Relaxed structures: BaSr2MgSb2O

In BaSr2MgSb2O, every Sb atom was replaced by P, As or Bi. Each began in the structure of BaSr2MgSb2O, and the atoms and the lattice relaxed within its symmetry.

BaSr2MgSb2O (I4mm), unstable to distortion according to a learned potential, relaxed in HSE06 (VASP):
{"group": "I4mm", "cell": {"a": 4.973, "c": 17.078}, "sites": [["Ba", "2a", 0, 0, 0.0033], ["Mg", "2a", 0, 0, 0.668], ["O", "2a", 0, 0, 0.7866], ["Sb", "2a", 0, 0, 0.1887], ["Sb", "2a", 0, 0, 0.4622], ["Sr", "4b", 0, 0.5, 0.3142]]}

BaSr2MgSb2O (I4mm), unstable to distortion according to a learned potential, relaxed in PBEsol (VASP):
{"group": "I4mm", "cell": {"a": 4.937, "c": 16.762}, "sites": [["Ba", "2a", 0, 0, 0.0021], ["Mg", "2a", 0, 0, 0.6647], ["O", "2a", 0, 0, 0.7876], ["Sb", "2a", 0, 0, 0.1888], ["Sb", "2a", 0, 0, 0.4644], ["Sr", "4b", 0, 0.5, 0.3148]]}

BaSr2MgP2O (I4mm), unstable to distortion according to a learned potential, relaxed in PBEsol (VASP):
{"group": "I4mm", "cell": {"a": 4.813, "c": 15.017}, "sites": [["Ba", "2a", 0, 0, 0.0087], ["Mg", "2a", 0, 0, 0.6483], ["O", "2a", 0, 0, 0.7838], ["P", "2a", 0, 0, 0.1976], ["P", "2a", 0, 0, 0.4706], ["Sr", "4b", 0, 0.5, 0.3141]]}

BaSr2MgP2O (I4mm), unstable to distortion according to a learned potential, relaxed in r2SCAN (VASP):
{"group": "I4mm", "cell": {"a": 4.877, "c": 15.084}, "sites": [["Ba", "2a", 0, 0, 0.0086], ["Mg", "2a", 0, 0, 0.6487], ["O", "2a", 0, 0, 0.7828], ["P", "2a", 0, 0, 0.198], ["P", "2a", 0, 0, 0.4725], ["Sr", "4b", 0, 0.5, 0.3133]]}

BaSr2MgAs2O (I4mm), unstable to distortion according to a learned potential, relaxed in PBEsol (VASP):
{"group": "I4mm", "cell": {"a": 4.853, "c": 15.452}, "sites": [["As", "2a", 0, 0, 0.1953], ["As", "2a", 0, 0, 0.4694], ["Ba", "2a", 0, 0, 0.0068], ["Mg", "2a", 0, 0, 0.6524], ["O", "2a", 0, 0, 0.785], ["Sr", "4b", 0, 0.5, 0.3142]]}

BaSr2MgAs2O (I4mm), unstable to distortion according to a learned potential, relaxed in r2SCAN (VASP):
{"group": "I4mm", "cell": {"a": 4.917, "c": 15.497}, "sites": [["As", "2a", 0, 0, 0.1959], ["As", "2a", 0, 0, 0.471], ["Ba", "2a", 0, 0, 0.0068], ["Mg", "2a", 0, 0, 0.6526], ["O", "2a", 0, 0, 0.7839], ["Sr", "4b", 0, 0.5, 0.3135]]}

BaSr2MgBi2O (I4mm), unstable to distortion according to a learned potential, relaxed in PBEsol (VASP):
{"group": "I4mm", "cell": {"a": 4.923, "c": 17.848}, "sites": [["Ba", "2a", 0, 0, 0.0028], ["Bi", "2a", 0, 0, 0.1851], ["Bi", "2a", 0, 0, 0.4552], ["Mg", "2a", 0, 0, 0.6755], ["O", "2a", 0, 0, 0.7888], ["Sr", "4b", 0, 0.5, 0.3149]]}

BaSr2MgBi2O (I4mm), unstable to distortion according to a learned potential, relaxed in r2SCAN (VASP):
{"group": "I4mm", "cell": {"a": 4.933, "c": 18.781}, "sites": [["Ba", "2a", 0, 0, 0.0043], ["Bi", "2a", 0, 0, 0.1841], ["Bi", "2a", 0, 0, 0.4466], ["Mg", "2a", 0, 0, 0.6837], ["O", "2a", 0, 0, 0.7888], ["Sr", "4b", 0, 0.5, 0.3149]]}

BaSr2MgAs2O (I4mm), held on the lattice of BaSr2MgSb2O, relaxed in HSE06 (VASP):
{"group": "I4mm", "cell": {"a": 4.974, "c": 17.069}, "sites": [["As", "2a", 0, 0, 0.1938], ["As", "2a", 0, 0, 0.4577], ["Ba", "2a", 0, 0, 0.0121], ["Mg", "2a", 0, 0, 0.6662], ["O", "2a", 0, 0, 0.7829], ["Sr", "4b", 0, 0.5, 0.3122]]}

BaSr2MgAs2O (I4mm), held on the lattice of BaSr2MgSb2O, relaxed in PBEsol (VASP):
{"group": "I4mm", "cell": {"a": 4.94, "c": 16.736}, "sites": [["As", "2a", 0, 0, 0.1947], ["As", "2a", 0, 0, 0.462], ["Ba", "2a", 0, 0, 0.0119], ["Mg", "2a", 0, 0, 0.6614], ["O", "2a", 0, 0, 0.7828], ["Sr", "4b", 0, 0.5, 0.3122]]}

BaSr2MgAs2O (I4mm), held on the lattice of BaSr2MgSb2O, relaxed in r2SCAN (VASP):
{"group": "I4mm", "cell": {"a": 4.991, "c": 17.038}, "sites": [["As", "2a", 0, 0, 0.1943], ["As", "2a", 0, 0, 0.4574], ["Ba", "2a", 0, 0, 0.0118], ["Mg", "2a", 0, 0, 0.6659], ["O", "2a", 0, 0, 0.783], ["Sr", "4b", 0, 0.5, 0.3124]]}
